Monoclinic Ti4W3IrSi8 from first principles

The starting structure is that of TiSi (Pnma), with 3/8 of the Ti replaced by W and 1/8 of the Ti replaced by Ir in one ordered arrangement.

PBEsol: plane-wave DFT (VASP), gave the structure
PET-MAD-S 1.6: machine-learned potential, relaxed for itself

Computing times, on virtual CPUs of a shared server
Method | k-points | One run
PBEsol (VASP) | 5×8×3 | 4.4 min on 2 CPUs
r2SCAN (VASP) | 5×8×3 | 5.5 min on 6 CPUs
PET-MAD-S 1.6 | n/a | under 1 s on 1 CPU
One run is the wall time to compute the 16-atom cell from scratch, at fixed geometry with those k-points, plus any analysis of its bands, orbitals and charges, which differs between methods.

A machine-learned potential finds that this structure, once disturbed, distorts and gains at least 13 meV per atom. The density of states is a broadened average over interpolated bands, and can be 20% or more from the value at the Fermi level itself. The k-mesh alone can make changes of about 3% in the density of states, so its trend here is hardly resolved.

The crystal is monoclinic (Pm). Its primitive cell in POSCAR format:
Ti4W3IrSi8
1.0
0 -0.093 5.9562
-3.9655 0 0
0 -9.5652 0.0006
Si Ti W Ir
8 4 3 1
Direct
0.5351 0 0.4266
0.4611 0.5 0.0748
0.9582 0.5 0.175
0.0476 0 0.3227
0.5562 0 0.9263
0.4489 0.5 0.5751
0.9533 0.5 0.6738
0.0357 0 0.825
0.6815 0 0.1823
0.817 0.5 0.432
0.1841 0 0.069
0.3271 0.5 0.822
0.3187 0.5 0.3217
0.679 0 0.6761
0.8285 0.5 0.9284
0.1682 0 0.5691

At 0 K, PET-MAD-S 1.6 finds it unstable, with imaginary vibration in a supercell of 64 atoms (down to 92i cm⁻¹).

Property | Method and value
Formation energy (eV/atom) | PBEsol gives −0.458, PET-MAD-S 1.6 gives −0.408
Volume per atom (Å³) | PBEsol gives 14.12, PET-MAD-S 1.6 gives 14.25
Bulk modulus (GPa) | PET-MAD-S 1.6 gives 175
Density of states within 0.4 eV of E_F (states/eV per atom) | PBEsol gives 0.63

It has no band gap in PBEsol, and the states at the Fermi level are mainly Ti d and W d.